Yb3LuO4Cl4 (Pm)

This crystal was derived from YbOCl (R-3m) by replacing 25% of the Yb by Lu in an ordered pattern.

Structure relaxed by rev-vdW-DF2 in the program VASP. Also run on that structure: the hybrid HSE06+D3(BJ) (VASP). Relaxed separately: r2SCAN+D3(BJ) (VASP).

Computing times, on virtual CPUs of a shared Intel Xeon server
Method | k-points | One run
rev-vdW-DF2 (VASP) | 7×4×3 | 3 min on 4 CPUs
r2SCAN+D3(BJ) (VASP) | 7×4×3 | 3.1 min on 4 CPUs
r2SCAN-L (VASP) | 7×4×3 | 8 min on 1 CPU
B3LYP (VASP) | 4×2×2 | 6.1 min on 12 CPUs
HSE06+D3(BJ) (VASP) | 4×2×2 | 7.9 min on 12 CPUs
One run is the wall time to compute the 12-atom cell from scratch, at fixed geometry with those k-points, plus any analysis of its bands, orbitals and charges, which differs between methods.

rev-vdW-DF2: The 4f electrons are frozen in the core as in Yb3+, so there are no 4f levels or moments. HSE06+D3(BJ): The 4f electrons are frozen in the core as in Yb3+, so there are no 4f levels or moments. r2SCAN+D3(BJ): The 4f electrons are frozen in the core as in Yb3+, so there are no 4f levels or moments. rev-vdW-DF2 (VASP): The Yb_3 pseudopotential probably shares the error of its neighbour Lu_3, which makes bonds to O and F up to about 1% shorter than in all-electron runs with the same functional, and volumes up to 4% smaller. r2SCAN+D3(BJ) (VASP): The Yb_3 pseudopotential probably shares the error of its neighbour Lu_3, which makes bonds to O and F up to about 1% shorter than in all-electron runs with the same functional, and volumes up to 4% smaller.

The crystal is monoclinic (Pm). Its primitive cell in fractional coordinates:
a, b, c = 3.698, 6.406, 9.459 Å; α, β, γ = 103.05°, 90°, 90°
O 0 0.8031 0.4091
O 0.5 0.3031 0.4095
O 0.5 0.696 0.5902
O 0 0.1975 0.5903
Cl 0.5 0.1129 0.8386
Cl 0 0.6127 0.8384
Cl 0 0.3872 0.1618
Cl 0.5 0.8873 0.1618
Lu 0 0.8842 0.6524
Yb 0.5 0.3839 0.6518
Yb 0.5 0.6159 0.348
Yb 0 0.1161 0.3481

Property | Method and value
Band gap (eV) | rev-vdW-DF2 gives 4.47, HSE06+D3(BJ) gives 6.04, r2SCAN+D3(BJ) gives 5.04
Formation energy (eV/atom) | rev-vdW-DF2 gives −3.361, r2SCAN+D3(BJ) gives −3.562
Volume per atom (Å³) | rev-vdW-DF2 gives 18.19, r2SCAN+D3(BJ) gives 18.03
Harmonic-mean electron mass (m_e) | r2SCAN+D3(BJ) gives 1.278
Harmonic-mean hole mass (m_e) | r2SCAN+D3(BJ) gives 2.04

In rev-vdW-DF2 the gap is indirect; the valence edge is mainly O p and Cl p; the conduction edge is mainly Yb d.